Relaxed structures: MgZn2O3

In MgZn2O3, every Mg atom was replaced by Ca, Cu, Cd or Sn. Each began in the structure of MgZn2O3, and the atoms and the lattice relaxed within its symmetry.

CdZn2O3 (C2), relaxed in PBEsol (VASP):
{"group": "C2", "cell": {"a": 10.461, "b": 4.729, "c": 6.694, "beta": 107.61}, "sites": [["Cd", "4c", 0.1676, 0.4997, 0.5909], ["O", "2a", 0, 0.2557, 0], ["O", "2b", 0, 0.198, 0.5], ["O", "4c", 0.1493, 0.7436, 0.3067], ["O", "4c", 0.1716, 0.7755, 0.8551], ["Zn", "4c", 0.0052, 0.0021, 0.7639], ["Zn", "4c", 0.1619, 0.5022, 0.0747]]}

SnZn2O3 (C2), unstable to distortion according to a learned potential, relaxed in PBEsol (VASP):
{"group": "C2", "cell": {"a": 10.333, "b": 4.696, "c": 7.26, "beta": 109.92}, "sites": [["O", "2a", 0, 0.2502, 0], ["O", "2b", 0, 0.1683, 0.5], ["O", "4c", 0.1613, 0.7465, 0.8434], ["O", "4c", 0.1711, 0.7911, 0.2452], ["Sn", "4c", 0.1619, 0.5209, 0.5836], ["Zn", "4c", 0.0034, 0.9961, 0.2303], ["Zn", "4c", 0.1676, 0.4862, 0.0647]]}

CdZn2O3 (C2), held on the lattice of MgZn2O3, relaxed in PBEsol (VASP):
{"group": "C2", "cell": {"a": 10.226, "b": 4.56, "c": 6.441, "beta": 108.79}, "sites": [["Cd", "4c", 0.1698, 0.4967, 0.6017], ["O", "2a", 0, 0.2556, 0], ["O", "2b", 0, 0.1996, 0.5], ["O", "4c", 0.1474, 0.7375, 0.3113], ["O", "4c", 0.172, 0.7841, 0.8614], ["Zn", "4c", 0.0038, 0.0036, 0.763], ["Zn", "4c", 0.1604, 0.5005, 0.0753]]}
